Relaxed structures: CuNi3

In CuNi3 at 6 GPa, every Cu atom was replaced by Cr or Nb. Each began in the structure of CuNi3, and the atoms and the lattice relaxed at 6 GPa within its symmetry.

CrNi3 (I4/mmm), at 6 GPa, spin-polarized, relaxed in PBEsol (VASP):
{"group": "I4/mmm", "cell": {"a": 3.427, "c": 6.996}, "sites": [["Cr", "2a", 0, 0, 0], ["Ni", "2b", 0, 0, 0.5], ["Ni", "4d", 0, 0.5, 0.25]]}
